Relaxed structures: Y2GeSiO7

A uniaxial stress strained Y2GeSiO7 along [001]. Positive strain is tensile. Indices refer to the conventional cell of the ordered crystal (Cm). The atoms and the rest of the lattice relaxed, so that the only stress is the imposed one.

Y2GeSiO7 (Cm), -1% uniaxial strain along [001], relaxed in PBEsol (VASP):
{"group": "Cm", "cell": {"a": 6.929, "b": 9.082, "c": 4.798, "beta": 101.92}, "sites": [["Ge", "2a", 0.224, 0, 0.409], ["O", "2a", 0.1072, 0.5, 0.2919], ["O", "2a", 0.3894, 0, 0.7351], ["O", "2a", 0.4889, 0.5, 0.4916], ["O", "4b", 0.2414, 0.1601, 0.2132], ["O", "4b", 0.2645, 0.3508, 0.7804], ["Si", "2a", 0.2755, 0.5, 0.5885], ["Y", "4b", 0.0017, 0.3061, 0.9983]]}

Y2GeSiO7 (Cm), +1% uniaxial strain along [001], relaxed in PBEsol (VASP):
{"group": "Cm", "cell": {"a": 6.895, "b": 9.004, "c": 4.895, "beta": 101.99}, "sites": [["Ge", "2a", 0.2254, 0, 0.4107], ["O", "2a", 0.1073, 0.5, 0.2936], ["O", "2a", 0.3895, 0, 0.7334], ["O", "2a", 0.4894, 0.5, 0.4932], ["O", "4b", 0.2418, 0.1603, 0.2138], ["O", "4b", 0.2637, 0.3502, 0.7786], ["Si", "2a", 0.2746, 0.5, 0.5875], ["Y", "4b", 0.0014, 0.306, 0.9984]]}

Y2GeSiO7 (Cm), +2% uniaxial strain along [001], relaxed in PBEsol (VASP):
{"group": "Cm", "cell": {"a": 6.879, "b": 8.967, "c": 4.943, "beta": 102.04}, "sites": [["Ge", "2a", 0.2261, 0, 0.4114], ["O", "2a", 0.1072, 0.5, 0.2946], ["O", "2a", 0.3895, 0, 0.7325], ["O", "2a", 0.4897, 0.5, 0.4939], ["O", "4b", 0.242, 0.1603, 0.214], ["O", "4b", 0.2633, 0.35, 0.7779], ["Si", "2a", 0.2743, 0.5, 0.5871], ["Y", "4b", 0.0013, 0.3061, 0.9984]]}

Y2GeSiO7 (Cm), +2% uniaxial strain along [001], other dimensions held, relaxed in PBEsol (VASP):
{"group": "Cm", "cell": {"a": 6.918, "b": 9.042, "c": 4.943, "beta": 102.18}, "sites": [["Ge", "2a", 0.2244, 0, 0.4099], ["O", "2a", 0.1087, 0.5, 0.2951], ["O", "2a", 0.3894, 0, 0.7308], ["O", "2a", 0.4901, 0.5, 0.4962], ["O", "4b", 0.2404, 0.1592, 0.2117], ["O", "4b", 0.2643, 0.3508, 0.7795], ["Si", "2a", 0.2754, 0.5, 0.5888], ["Y", "4b", 0.0012, 0.3071, 0.9984]]}
